Relaxed structures: In3Al2P2As3

The amount of S in In3Al2P2As3 was varied, by putting it in place of one As atom (next to 3 Al and 1 In) in cells of 30 and 20 atoms. In each cell the atoms and the lattice relaxed.

S substituting for As (next to 3 Al and 1 In) in In3Al2P2As3 (Cm), 11.1% S, relaxed in r2SCAN (VASP):
30
Lattice="-6.9024 -6.1742 -0.0445 -6.9024 6.1742 -0.0445 4.9625 0 -8.7542" pbc="T T T"
As -1.819 -2.053 -8.791
As -8.722 -0.005 -8.836
As -1.798 2.058 -8.772
Al -6.338 0.017 -8.389
Al 0.564 -2.075 -8.345
Al 0.61 2.058 -8.338
As -5.764 -2.029 -7.107
As 1.139 -0.029 -7.063
S -5.909 2.058 -7.145
In -10.068 -0.014 -6.58
In -3.166 -2.044 -6.536
In -3.096 2.058 -6.474
P -2.438 -4.116 -5.233
P -2.423 -0.033 -5.16
P -2.423 4.149 -5.16
Al -6.982 -2.051 -4.966
Al -7.004 2.058 -5.004
Al -0.08 -0.007 -4.922
As -6.348 -4.116 -3.769
As -6.331 0.019 -3.783
As -6.331 4.097 -3.783
In -3.797 -4.116 -3.061
In -3.792 -0.006 -3
In -3.792 4.122 -3
P -10.106 0.035 -1.664
P -3.204 -2.093 -1.619
P -3.193 2.058 -1.631
In -7.556 -4.116 -1.432
In -7.553 0.02 -1.436
In -7.553 4.096 -1.436

S substituting for As (next to 3 Al and 1 In) in In3Al2P2As3 (Cm), 11.1% S, relaxed in PBEsol (VASP):
30
Lattice="-6.8734 -6.1657 -0.0404 -6.8734 6.1657 -0.0404 4.9468 0 -8.74" pbc="T T T"
As -1.807 -2.057 -8.767
As -8.68 0.002 -8.808
As -1.804 2.055 -8.755
Al -6.29 0.023 -8.366
Al 0.583 -2.078 -8.325
Al 0.61 2.055 -8.323
As -5.733 -2.029 -7.092
As 1.14 -0.026 -7.052
S -5.808 2.055 -7.113
In -10.023 -0.008 -6.56
In -3.15 -2.047 -6.519
In -3.073 2.055 -6.46
P -2.424 -4.11 -5.224
P -2.436 -0.029 -5.152
P -2.436 4.14 -5.152
Al -6.961 -2.055 -4.957
Al -6.959 2.055 -4.99
Al -0.088 0 -4.916
As -6.319 -4.11 -3.751
As -6.308 0.012 -3.767
As -6.308 4.099 -3.767
In -3.771 -4.11 -3.056
In -3.782 -0.01 -2.987
In -3.782 4.12 -2.987
P -10.059 0.035 -1.666
P -3.185 -2.09 -1.625
P -3.187 2.055 -1.637
In -7.532 -4.11 -1.425
In -7.522 0.011 -1.428
In -7.522 4.099 -1.428

S substituting for As (next to 3 Al and 1 In) in In3Al2P2As3 (Cm), 16.7% S, relaxed in r2SCAN (VASP):
20
Lattice="-6.9261 2.057 -0.0394 0.0042 8.2421 -0.0035 -1.9399 -2.0578 -8.757" pbc="T T T"
As -8.735 -0.005 -8.772
Al -6.342 -0.003 -8.331
Al -6.349 4.117 -8.332
S -5.925 2.058 -7.104
As -5.765 6.176 -7.062
In -3.111 2.07 -6.492
In -3.161 6.187 -6.489
P -2.437 -0.008 -5.152
P -2.421 4.142 -5.158
Al -7.028 2.055 -4.986
Al -7 6.18 -4.934
As -6.357 4.097 -3.776
As -6.33 8.26 -3.775
In -3.809 4.122 -3.018
In -3.799 8.245 -2.97
P -3.2 2.088 -1.595
P -3.208 6.158 -1.598
In -0.645 2.044 -1.388
In -0.648 6.192 -1.406
As -6.781 6.177 -0.059

S substituting for As (next to 3 Al and 1 In) in In3Al2P2As3 (Cm), 16.7% S, relaxed in PBEsol (VASP):
20
Lattice="-6.885 2.0642 -0.0213 0.0001 8.2571 -0.006 -1.9036 -2.058 -8.7199" pbc="T T T"
As -8.655 0.008 -8.71
Al -6.257 0.007 -8.269
Al -6.274 4.128 -8.269
S -5.793 2.07 -7.049
As -5.713 6.194 -7.023
In -3.06 2.07 -6.472
In -3.128 6.2 -6.458
P -2.427 0.001 -5.135
P -2.426 4.141 -5.141
Al -6.969 2.069 -4.96
Al -6.96 6.189 -4.903
As -6.316 4.109 -3.742
As -6.307 8.279 -3.748
In -3.783 4.133 -2.99
In -3.783 8.264 -2.953
P -3.186 2.09 -1.594
P -3.197 6.179 -1.594
In -0.647 2.039 -1.386
In -0.648 6.213 -1.396
As -6.751 6.188 -0.051
